Fe2NiTe2 (Ibam)

The starting structure is a calculated one from the Alexandria database (agm002149731).

We optimised the atoms and lattice with plane-wave r2SCAN+D3(BJ) in our DFT code, keeping the symmetry. We then ran the hybrid HSE06+D3(BJ) (our DFT code) on the result. For comparison we relaxed it with rVV10 (our DFT code).

Computing times, on virtual CPUs of a shared AMD EPYC server
Method | k-points | One run
r2SCAN+D3(BJ) (our DFT code) | 7×7×7 | 2 min on 2 CPUs
r2SCAN+D3(BJ) (VASP) | 7×7×7 | not given
rVV10 (our DFT code) | 7×7×7 | 79 s on 2 CPUs
r2SCAN+rVV10 (our DFT code) | 7×7×7 | 80 s on 2 CPUs
HSE06+D3(BJ) (our DFT code) | 7×7×7 | 86 s on 16 CPUs
PBEsol+DMFT (w2dynamics) | 8×8×8 | not given
One run is the wall time to compute the 10-atom cell from scratch, at fixed geometry with those k-points, plus any analysis of its bands, orbitals and charges, which differs between methods. DMFT's k-points and times are for primitive cells, which can have fewer atoms, and one run covers its bands and all the iterations of its loop.

r2SCAN+D3(BJ) tends to overstate a metal's moments. HSE06+D3(BJ) tends to make a metal's bands too wide and its moments too large, so a GGA is often nearer to measurement. The density of states is a broadened average over interpolated bands, and can be 20% or more from the value at the Fermi level itself. Bulk Fe2NiTe2 was computed with parallel spins. At its relaxed geometry under rVV10, the lower of two antiparallel starts ends about 225 meV per magnetic atom higher, and no other order was tried. That test may not hold for r2SCAN+D3(BJ), which finds much larger moments.

The crystal is orthorhombic (Ibam). Its primitive cell in fractional coordinates:
a, b, c = 4.709, 6.094, 8.005 Å; α, β, γ = 112.37°, 72.89°, 90°
Fe 0.0558 0.5906 0.8885
Fe 0.9442 0.4094 0.1115
Fe 0.4442 0.7022 0.1115
Fe 0.5558 0.2978 0.8885
Ni 0.75 0 0
Ni 0.25 0 0
Te 0.3646 0.3686 0.2709
Te 0.6354 0.6314 0.7291
Te 0.1354 0.0977 0.7291
Te 0.8646 0.9023 0.2709

Property | Method and value
Formation energy (eV/atom) | r2SCAN+D3(BJ) gives −0.059, rVV10 gives 0.040
Spin moment per atom (μB) | r2SCAN+D3(BJ) gives 1.42, HSE06+D3(BJ) gives 1.56, rVV10 gives 0.99
Volume per atom (Å³) | r2SCAN+D3(BJ) gives 20.14, rVV10 gives 19.87
Density of states at E_F (states/eV per atom) | r2SCAN+D3(BJ) gives 0.63, HSE06+D3(BJ) gives 0.23, rVV10 gives 0.86

It has no band gap in r2SCAN+D3(BJ). It has none in HSE06+D3(BJ) either. Dynamical mean-field theory (PBEsol+DMFT in w2dynamics; U = 6.6 eV and J = 0.82 eV on Fe d; U = 8.5 eV and J = 0.93 eV on Ni d; a static U of 2 eV on Te p) describes the paramagnet at 600 K. Such results depend on U and J, and some true Mott insulators stay metals. The paramagnet is a bad metal, in which d electrons of Fe scatter too strongly to form quasiparticles, so it has no mass enhancement. It has unscreened d moments of up to 2.4 μB.

At 0 K, rVV10 finds almost no stiffness against one strain.